Relaxed structures: In2GaPAs2

One point defect at a time was put into In2GaPAs2: Ga vacancy (next to 3 As and 1 P); P-on-Ga antisite (next to 3 As and 1 P); Ga-on-In antisite (site 1 of 4). The perfect cell has 48 atoms. Its lattice was held, and the atoms relaxed.

In2GaPAs2 (P3m1), relaxed in r2SCAN:
{"group": "P3m1", "cell": {"a": 4.167, "c": 20.483}, "sites": [["As", "1a", 0, 0, 0.0053], ["As", "1b", "1/3", "2/3", 0.1806], ["As", "1b", "1/3", "2/3", 0.653], ["As", "1c", "2/3", "1/3", 0.8296], ["Ga", "1a", 0, 0, 0.6157], ["Ga", "1b", "1/3", "2/3", 0.3001], ["In", "1a", 0, 0, 0.1335], ["In", "1b", "1/3", "2/3", 0.7819], ["In", "1c", "2/3", "1/3", 0.4586], ["In", "1c", "2/3", "1/3", 0.9578], ["P", "1a", 0, 0, 0.5006], ["P", "1c", "2/3", "1/3", 0.3334]]}

In2GaPAs2 (P3m1), relaxed in PBEsol:
{"group": "P3m1", "cell": {"a": 4.153, "c": 20.43}, "sites": [["As", "1a", 0, 0, 0.0055], ["As", "1b", "1/3", "2/3", 0.8294], ["As", "1c", "2/3", "1/3", 0.1811], ["As", "1c", "2/3", "1/3", 0.6526], ["Ga", "1a", 0, 0, 0.6155], ["Ga", "1c", "2/3", "1/3", 0.3012], ["In", "1a", 0, 0, 0.1338], ["In", "1b", "1/3", "2/3", 0.4584], ["In", "1b", "1/3", "2/3", 0.9575], ["In", "1c", "2/3", "1/3", 0.7812], ["P", "1a", 0, 0, 0.5002], ["P", "1b", "1/3", "2/3", 0.3335]]}

In2GaPAs2 (P3m1), relaxed in r2SCAN+D3(BJ):
{"group": "P3m1", "cell": {"a": 4.146, "c": 20.394}, "sites": [["As", "1a", 0, 0, 0.9946], ["As", "1b", "1/3", "2/3", 0.1704], ["As", "1c", "2/3", "1/3", 0.3471], ["As", "1c", "2/3", "1/3", 0.8192], ["Ga", "1a", 0, 0, 0.3842], ["Ga", "1c", "2/3", "1/3", 0.6998], ["In", "1a", 0, 0, 0.8665], ["In", "1b", "1/3", "2/3", 0.0423], ["In", "1b", "1/3", "2/3", 0.5415], ["In", "1c", "2/3", "1/3", 0.2182], ["P", "1a", 0, 0, 0.4994], ["P", "1b", "1/3", "2/3", 0.6667]]}

A neutral Ga vacancy (next to 3 As and 1 P) in In2GaPAs2 (P3m1), 48-atom cell, spin-polarized, relaxed in r2SCAN:
{"group": "P3m1", "cell": {"a": 8.333, "c": 20.483}, "sites": [["As", "1a", 0, 0, 0.9953], ["As", "1b", "1/3", "2/3", 0.3492], ["As", "1b", "1/3", "2/3", 0.8169], ["As", "1c", "2/3", "1/3", 0.1706], ["As", "3d", 0.001, 0.5005, 0.9945], ["As", "3d", 0.1662, 0.3325, 0.172], ["As", "3d", 0.3329, 0.1665, 0.8189], ["As", "3d", 0.3391, 0.1695, 0.35], ["Ga", "1b", "1/3", "2/3", 0.696], ["Ga", "3d", 0.3326, 0.1663, 0.6987], ["Ga", "3d", 0.5009, 0.0018, 0.3863], ["In", "1a", 0, 0, 0.8667], ["In", "1b", "1/3", "2/3", 0.2207], ["In", "1c", "2/3", "1/3", 0.0424], ["In", "1c", "2/3", "1/3", 0.5404], ["In", "3d", 0.0012, 0.5006, 0.8658], ["In", "3d", 0.1599, 0.3198, 0.5378], ["In", "3d", 0.1667, 0.3334, 0.0438], ["In", "3d", 0.3344, 0.1672, 0.2222], ["P", "1a", 0, 0, 0.4845], ["P", "1c", "2/3", "1/3", 0.6663], ["P", "3d", 0.0019, 0.5009, 0.5009], ["P", "3d", 0.1655, 0.3309, 0.6644]]}

A neutral Ga vacancy (next to 3 As and 1 P) in In2GaPAs2 (P3m1), 48-atom cell, spin-polarized, relaxed in PBEsol (doubtful):
{"group": "P3m1", "cell": {"a": 8.305, "c": 20.43}, "sites": [["As", "1a", 0, 0, 0.9953], ["As", "1b", "1/3", "2/3", 0.3501], ["As", "1b", "1/3", "2/3", 0.8158], ["As", "1c", "2/3", "1/3", 0.1739], ["As", "3d", 0.166, 0.332, 0.1727], ["As", "3d", 0.3221, 0.1611, 0.3531], ["As", "3d", 0.333, 0.1665, 0.8182], ["As", "3d", 0.5001, 0.0003, 0.9949], ["Ga", "1b", "1/3", "2/3", 0.6941], ["Ga", "3d", 0.3325, 0.1663, 0.6973], ["Ga", "3d", 0.5028, 0.0055, 0.385], ["In", "1a", 0, 0, 0.8665], ["In", "1b", "1/3", "2/3", 0.2219], ["In", "1c", "2/3", "1/3", 0.0453], ["In", "1c", "2/3", "1/3", 0.5398], ["In", "3d", 0.0013, 0.5007, 0.8659], ["In", "3d", 0.1585, 0.317, 0.5364], ["In", "3d", 0.1667, 0.3335, 0.0445], ["In", "3d", 0.3321, 0.1661, 0.2251], ["P", "1a", 0, 0, 0.4772], ["P", "1c", "2/3", "1/3", 0.6658], ["P", "3d", 0.002, 0.501, 0.5001], ["P", "3d", 0.1651, 0.3302, 0.6634]]}

A neutral Ga vacancy (next to 3 As and 1 P) in In2GaPAs2 (P3m1), 48-atom cell, spin-polarized, relaxed in r2SCAN+D3(BJ):
{"group": "P3m1", "cell": {"a": 8.292, "c": 20.394}, "sites": [["As", "1a", 0, 0, 0.9952], ["As", "1b", "1/3", "2/3", 0.3494], ["As", "1b", "1/3", "2/3", 0.8163], ["As", "1c", "2/3", "1/3", 0.1715], ["As", "3d", 0.0007, 0.5004, 0.9945], ["As", "3d", 0.1661, 0.3323, 0.1721], ["As", "3d", 0.3329, 0.1664, 0.8187], ["As", "3d", 0.334, 0.167, 0.351], ["Ga", "1b", "1/3", "2/3", 0.6954], ["Ga", "3d", 0.3327, 0.1663, 0.6984], ["Ga", "3d", 0.5013, 0.0025, 0.3859], ["In", "1a", 0, 0, 0.8667], ["In", "1b", "1/3", "2/3", 0.221], ["In", "1c", "2/3", "1/3", 0.0432], ["In", "1c", "2/3", "1/3", 0.5403], ["In", "3d", 0.0013, 0.5006, 0.8658], ["In", "3d", 0.1597, 0.3194, 0.5374], ["In", "3d", 0.1667, 0.3334, 0.044], ["In", "3d", 0.3336, 0.1668, 0.2231], ["P", "1a", 0, 0, 0.4829], ["P", "1c", "2/3", "1/3", 0.6662], ["P", "3d", 0.0018, 0.5009, 0.5008], ["P", "3d", 0.1653, 0.3305, 0.6641]]}

A neutral P-on-Ga antisite (next to 3 As and 1 P) in In2GaPAs2 (P3m1), 48-atom cell, relaxed in r2SCAN:
{"group": "P3m1", "cell": {"a": 8.333, "c": 20.483}, "sites": [["As", "1a", 0, 0, 0.9953], ["As", "1b", "1/3", "2/3", 0.3483], ["As", "1b", "1/3", "2/3", 0.8173], ["As", "1c", "2/3", "1/3", 0.1714], ["As", "3d", 0.0003, 0.5002, 0.9946], ["As", "3d", 0.1668, 0.3335, 0.1714], ["As", "3d", 0.3328, 0.1664, 0.8192], ["As", "3d", 0.3425, 0.1712, 0.3491], ["Ga", "1b", "1/3", "2/3", 0.6969], ["Ga", "3d", 0.0016, 0.5008, 0.386], ["Ga", "3d", 0.3324, 0.1662, 0.6995], ["In", "1a", 0, 0, 0.8669], ["In", "1b", "1/3", "2/3", 0.2192], ["In", "1c", "2/3", "1/3", 0.0423], ["In", "1c", "2/3", "1/3", 0.5435], ["In", "3d", 0.0009, 0.5004, 0.8659], ["In", "3d", 0.1666, 0.3332, 0.5401], ["In", "3d", 0.1668, 0.3335, 0.0425], ["In", "3d", 0.3329, 0.1665, 0.2191], ["P", "1a", 0, 0, 0.3811], ["P", "1a", 0, 0, 0.4908], ["P", "1c", "2/3", "1/3", 0.6679], ["P", "3d", 0.1647, 0.3294, 0.6652], ["P", "3d", 0.5008, 0.0016, 0.5005]]}

A neutral P-on-Ga antisite (next to 3 As and 1 P) in In2GaPAs2 (P3m1), 48-atom cell, relaxed in PBEsol:
{"group": "P3m1", "cell": {"a": 8.305, "c": 20.43}, "sites": [["As", "1a", 0, 0, 0.9952], ["As", "1b", "1/3", "2/3", 0.3482], ["As", "1b", "1/3", "2/3", 0.8169], ["As", "1c", "2/3", "1/3", 0.172], ["As", "3d", 0, 0.5, 0.9946], ["As", "3d", 0.1667, 0.3335, 0.1713], ["As", "3d", 0.3328, 0.1664, 0.819], ["As", "3d", 0.3404, 0.1702, 0.3495], ["Ga", "1b", "1/3", "2/3", 0.6963], ["Ga", "3d", 0.0019, 0.5009, 0.3861], ["Ga", "3d", 0.3323, 0.1662, 0.6991], ["In", "1a", 0, 0, 0.8668], ["In", "1b", "1/3", "2/3", 0.2193], ["In", "1c", "2/3", "1/3", 0.0427], ["In", "1c", "2/3", "1/3", 0.5437], ["In", "3d", 0.0009, 0.5005, 0.8659], ["In", "3d", 0.1664, 0.3327, 0.54], ["In", "3d", 0.1668, 0.3336, 0.0425], ["In", "3d", 0.3324, 0.1662, 0.2194], ["P", "1a", 0, 0, 0.3809], ["P", "1a", 0, 0, 0.4908], ["P", "1c", "2/3", "1/3", 0.668], ["P", "3d", 0.1647, 0.3294, 0.665], ["P", "3d", 0.5008, 0.0017, 0.5007]]}

A neutral P-on-Ga antisite (next to 3 As and 1 P) in In2GaPAs2 (P3m1), 48-atom cell, relaxed in r2SCAN+D3(BJ):
{"group": "P3m1", "cell": {"a": 8.292, "c": 20.394}, "sites": [["As", "1a", 0, 0, 0.1715], ["As", "1b", "1/3", "2/3", 0.9952], ["As", "1c", "2/3", "1/3", 0.3483], ["As", "1c", "2/3", "1/3", 0.817], ["As", "3d", 0.1628, 0.3255, 0.3494], ["As", "3d", 0.167, 0.3339, 0.819], ["As", "3d", 0.3336, 0.1668, 0.9946], ["As", "3d", 0.5, 0, 0.1714], ["Ga", "1c", "2/3", "1/3", 0.6967], ["Ga", "3d", 0.167, 0.334, 0.6993], ["Ga", "3d", 0.3349, 0.1674, 0.3859], ["In", "1a", 0, 0, 0.0425], ["In", "1a", 0, 0, 0.5434], ["In", "1b", "1/3", "2/3", 0.8668], ["In", "1c", "2/3", "1/3", 0.2193], ["In", "3d", 0.0004, 0.5002, 0.5401], ["In", "3d", 0.1669, 0.3338, 0.2195], ["In", "3d", 0.3342, 0.1671, 0.8659], ["In", "3d", 0.5001, 0.0002, 0.0427], ["P", "1a", 0, 0, 0.6678], ["P", "1b", "1/3", "2/3", 0.3811], ["P", "1b", "1/3", "2/3", 0.4908], ["P", "3d", 0.0035, 0.5017, 0.6652], ["P", "3d", 0.332, 0.166, 0.5004]]}

A neutral Ga-on-In antisite (site 1 of 4) in In2GaPAs2 (P3m1), 48-atom cell, relaxed in r2SCAN:
{"group": "P3m1", "cell": {"a": 8.333, "c": 20.483}, "sites": [["As", "1a", 0, 0, 0.1622], ["As", "1b", "1/3", "2/3", 0.9946], ["As", "1c", "2/3", "1/3", 0.3469], ["As", "1c", "2/3", "1/3", 0.8226], ["As", "3d", 0.1658, 0.3316, 0.3454], ["As", "3d", 0.1663, 0.3326, 0.82], ["As", "3d", 0.3191, 0.1596, 0.9979], ["As", "3d", 0.5001, 0.0001, 0.1704], ["Ga", "1a", 0, 0, 0.0407], ["Ga", "1b", "1/3", "2/3", 0.3823], ["Ga", "1c", "2/3", "1/3", 0.7018], ["Ga", "3d", 0.1665, 0.333, 0.7004], ["Ga", "3d", 0.333, 0.1665, 0.3839], ["In", "1a", 0, 0, 0.5414], ["In", "1b", "1/3", "2/3", 0.8664], ["In", "1c", "2/3", "1/3", 0.218], ["In", "3d", 0.0001, 0.5001, 0.5414], ["In", "3d", 0.1645, 0.329, 0.2158], ["In", "3d", 0.331, 0.1655, 0.8689], ["In", "3d", 0.5, 0, 0.0423], ["P", "1a", 0, 0, 0.6667], ["P", "1b", "1/3", "2/3", 0.4983], ["P", "3d", 0.3332, 0.1666, 0.4992], ["P", "3d", 0.5001, 0.0002, 0.6671]]}

A neutral Ga-on-In antisite (site 1 of 4) in In2GaPAs2 (P3m1), 48-atom cell, relaxed in PBEsol:
{"group": "P3m1", "cell": {"a": 8.305, "c": 20.43}, "sites": [["As", "1a", 0, 0, 0.1625], ["As", "1b", "1/3", "2/3", 0.9944], ["As", "1c", "2/3", "1/3", 0.3472], ["As", "1c", "2/3", "1/3", 0.8221], ["As", "3d", 0.1658, 0.3317, 0.3457], ["As", "3d", 0.1663, 0.3325, 0.8195], ["As", "3d", 0.3192, 0.1596, 0.9977], ["As", "3d", 0.5, 0, 0.1704], ["Ga", "1a", 0, 0, 0.041], ["Ga", "1b", "1/3", "2/3", 0.3826], ["Ga", "1c", "2/3", "1/3", 0.7009], ["Ga", "3d", 0.1665, 0.3331, 0.6994], ["Ga", "3d", 0.333, 0.1665, 0.3841], ["In", "1a", 0, 0, 0.5416], ["In", "1b", "1/3", "2/3", 0.8662], ["In", "1c", "2/3", "1/3", 0.2186], ["In", "3d", 0.0002, 0.5001, 0.5416], ["In", "3d", 0.1644, 0.3289, 0.2166], ["In", "3d", 0.331, 0.1655, 0.8687], ["In", "3d", 0.5002, 0.0004, 0.0424], ["P", "1a", 0, 0, 0.6666], ["P", "1b", "1/3", "2/3", 0.4986], ["P", "3d", 0.3332, 0.1666, 0.4995], ["P", "3d", 0.5001, 0.0002, 0.667]]}

A neutral Ga-on-In antisite (site 1 of 4) in In2GaPAs2 (P3m1), 48-atom cell, relaxed in r2SCAN+D3(BJ):
{"group": "P3m1", "cell": {"a": 8.292, "c": 20.394}, "sites": [["As", "1a", 0, 0, 0.1621], ["As", "1b", "1/3", "2/3", 0.9945], ["As", "1c", "2/3", "1/3", 0.347], ["As", "1c", "2/3", "1/3", 0.8224], ["As", "3d", 0.1658, 0.3316, 0.3454], ["As", "3d", 0.1663, 0.3325, 0.8198], ["As", "3d", 0.3191, 0.1595, 0.9979], ["As", "3d", 0.5, 0.0001, 0.1704], ["Ga", "1a", 0, 0, 0.0407], ["Ga", "1b", "1/3", "2/3", 0.3822], ["Ga", "1c", "2/3", "1/3", 0.7017], ["Ga", "3d", 0.1665, 0.333, 0.7003], ["Ga", "3d", 0.333, 0.1665, 0.3838], ["In", "1a", 0, 0, 0.5415], ["In", "1b", "1/3", "2/3", 0.8663], ["In", "1c", "2/3", "1/3", 0.2181], ["In", "3d", 0.0002, 0.5001, 0.5415], ["In", "3d", 0.1644, 0.3287, 0.216], ["In", "3d", 0.331, 0.1655, 0.8689], ["In", "3d", 0.5001, 0.0001, 0.0423], ["P", "1a", 0, 0, 0.6668], ["P", "1b", "1/3", "2/3", 0.4982], ["P", "3d", 0.3332, 0.1666, 0.4992], ["P", "3d", 0.5001, 0.0002, 0.6672]]}
